Relaxed structures: MnB2

In MnB2, every Mn atom was replaced by Cr, Fe or W. Each began in the structure of MnB2, and the atoms and the lattice relaxed within its symmetry.

WB2 (P6/mmm), held on the lattice of MnB2, relaxed in PBEsol (VASP):
{"group": "P6/mmm", "cell": {"a": 2.987, "c": 2.881}, "sites": [["B", "2d", "1/3", "2/3", 0.5], ["W", "1a", 0, 0, 0]]}
